Relaxed structures: Hf3Zr4TiN8

In Hf3Zr4TiN8, one N atom in 16 (next to 3 Hf and 3 Zr) was replaced by C, O or S. All runs used one cell of 32 atoms, in which the atoms and the lattice relaxed.

Hf3Zr4TiN8 (R-3m), relaxed in r2SCAN:
{"group": "R-3m", "cell": {"a": 6.395, "c": 15.718}, "sites": [["Hf", "9d", 0, 0.5, 0.5], ["N", "6c", 0, 0, 0.2467], ["N", "18h", 0.0028, 0.5014, 0.2462], ["Ti", "3b", 0, 0, 0.5], ["Zr", "3a", 0, 0, 0], ["Zr", "9e", 0, 0.5, 0]]}

Hf3Zr4TiN8 (R-3m), relaxed in PBEsol:
{"group": "R-3m", "cell": {"a": 6.355, "c": 15.599}, "sites": [["Hf", "9d", 0, 0.5, 0.5], ["N", "6c", 0, 0, 0.2474], ["N", "18h", 0.004, 0.502, 0.2465], ["Ti", "3b", 0, 0, 0.5], ["Zr", "3a", 0, 0, 0], ["Zr", "9e", 0, 0.5, 0]]}

C substituting for N (next to 3 Hf and 3 Zr) in Hf3Zr4TiN8 (R-3m), 1 in 16, relaxed in r2SCAN:
{"group": "R3m", "cell": {"a": 6.407, "c": 31.486}, "sites": [["C", "3a", 0, 0, 0.1241], ["Hf", "9b", 0.0001, 0.5001, 0.2503], ["Hf", "9b", 0.0025, 0.5012, 0.7502], ["N", "3a", 0, 0, 0.3759], ["N", "3a", 0, 0, 0.6234], ["N", "3a", 0, 0, 0.8772], ["N", "9b", 0.0011, 0.5005, 0.877], ["N", "9b", 0.0047, 0.5023, 0.3765], ["N", "9b", 0.1679, 0.3358, 0.4565], ["N", "9b", 0.1681, 0.3361, 0.9564], ["Ti", "3a", 0, 0, 0.2501], ["Ti", "3a", 0, 0, 0.75], ["Zr", "3a", 0, 0, 0], ["Zr", "3a", 0, 0, 0.4999], ["Zr", "9b", 0.1668, 0.3336, 0.333], ["Zr", "9b", 0.1676, 0.3353, 0.8332]]}

C substituting for N (next to 3 Hf and 3 Zr) in Hf3Zr4TiN8 (R-3m), 1 in 16, relaxed in PBEsol:
{"group": "R3m", "cell": {"a": 6.366, "c": 31.256}, "sites": [["C", "3a", 0, 0, 0.8757], ["Hf", "9b", 0.1667, 0.3335, 0.0831], ["Hf", "9b", 0.1675, 0.3351, 0.5833], ["N", "3a", 0, 0, 0.1231], ["N", "3a", 0, 0, 0.3763], ["N", "3a", 0, 0, 0.6243], ["N", "9b", 0.0036, 0.5018, 0.8767], ["N", "9b", 0.0039, 0.5019, 0.3767], ["N", "9b", 0.168, 0.3359, 0.4565], ["N", "9b", 0.1694, 0.3388, 0.9569], ["Ti", "3a", 0, 0, 0.25], ["Ti", "3a", 0, 0, 0.7499], ["Zr", "3a", 0, 0, 0], ["Zr", "3a", 0, 0, 0.5001], ["Zr", "9b", 0.0002, 0.5001, 0.0003], ["Zr", "9b", 0.0011, 0.5006, 0.5]]}

O substituting for N (next to 3 Hf and 3 Zr) in Hf3Zr4TiN8 (R-3m), 1 in 16, relaxed in r2SCAN:
{"group": "R3m", "cell": {"a": 6.391, "c": 31.484}, "sites": [["Hf", "9b", 0.0001, 0.5, 0.2497], ["Hf", "9b", 0.1711, 0.3422, 0.0825], ["N", "3a", 0, 0, 0.3763], ["N", "3a", 0, 0, 0.6232], ["N", "3a", 0, 0, 0.8777], ["N", "9b", 0.0055, 0.5028, 0.8768], ["N", "9b", 0.1667, 0.3335, 0.7107], ["N", "9b", 0.1675, 0.335, 0.4561], ["N", "9b", 0.1683, 0.3366, 0.9564], ["O", "3a", 0, 0, 0.123], ["Ti", "3a", 0, 0, 0.2503], ["Ti", "3a", 0, 0, 0.7494], ["Zr", "3a", 0, 0, 0.5003], ["Zr", "3a", 0, 0, 0.9999], ["Zr", "9b", 0.0115, 0.5058, 0.5008], ["Zr", "9b", 0.1671, 0.3343, 0.3337]]}

O substituting for N (next to 3 Hf and 3 Zr) in Hf3Zr4TiN8 (R-3m), 1 in 16, relaxed in PBEsol:
{"group": "R3m", "cell": {"a": 6.353, "c": 31.23}, "sites": [["Hf", "9b", 0.0083, 0.5042, 0.2508], ["Hf", "9b", 0.1668, 0.3336, 0.0835], ["N", "3a", 0, 0, 0.1232], ["N", "3a", 0, 0, 0.3763], ["N", "3a", 0, 0, 0.624], ["N", "9b", 0.0039, 0.502, 0.8769], ["N", "9b", 0.004, 0.502, 0.3767], ["N", "9b", 0.1676, 0.3351, 0.9562], ["N", "9b", 0.1695, 0.3389, 0.4567], ["O", "3a", 0, 0, 0.8768], ["Ti", "3a", 0, 0, 0.2503], ["Ti", "3a", 0, 0, 0.75], ["Zr", "3a", 0, 0, 0.4999], ["Zr", "3a", 0, 0, 0], ["Zr", "9b", 0.0005, 0.5002, 0.9998], ["Zr", "9b", 0.1708, 0.3416, 0.8326]]}

S substituting for N (next to 3 Hf and 3 Zr) in Hf3Zr4TiN8 (R-3m), 1 in 16, relaxed in r2SCAN:
{"group": "R3m", "cell": {"a": 6.453, "c": 31.838}, "sites": [["Hf", "9b", 0.1667, 0.3333, 0.5836], ["Hf", "9b", 0.1756, 0.3511, 0.0798], ["N", "3a", 0, 0, 0.3733], ["N", "3a", 0, 0, 0.6234], ["N", "3a", 0, 0, 0.8818], ["N", "9b", 0.0014, 0.5007, 0.1223], ["N", "9b", 0.0016, 0.5008, 0.8777], ["N", "9b", 0.0029, 0.5015, 0.376], ["N", "9b", 0.1683, 0.3366, 0.9566], ["S", "3a", 0, 0, 0.1254], ["Ti", "3a", 0, 0, 0.2507], ["Ti", "3a", 0, 0, 0.7493], ["Zr", "3a", 0, 0, 0.5003], ["Zr", "3a", 0, 0, 0.9997], ["Zr", "9b", 0.0283, 0.5141, 0.503], ["Zr", "9b", 0.1668, 0.3336, 0.3331]]}

S substituting for N (next to 3 Hf and 3 Zr) in Hf3Zr4TiN8 (R-3m), 1 in 16, relaxed in PBEsol:
{"group": "R3m", "cell": {"a": 6.412, "c": 31.557}, "sites": [["Hf", "9b", 0.0004, 0.5002, 0.2505], ["Hf", "9b", 0.1758, 0.3515, 0.08], ["N", "3a", 0, 0, 0.3729], ["N", "3a", 0, 0, 0.6237], ["N", "3a", 0, 0, 0.8806], ["N", "9b", 0.0024, 0.5012, 0.8774], ["N", "9b", 0.0043, 0.5021, 0.3759], ["N", "9b", 0.1675, 0.3351, 0.4562], ["N", "9b", 0.1687, 0.3374, 0.9567], ["S", "3a", 0, 0, 0.1251], ["Ti", "3a", 0, 0, 0.2504], ["Ti", "3a", 0, 0, 0.7497], ["Zr", "3a", 0, 0, 0.5], ["Zr", "3a", 0, 0, 0.9998], ["Zr", "9b", 0.0234, 0.5117, 0.503], ["Zr", "9b", 0.167, 0.3339, 0.3329]]}
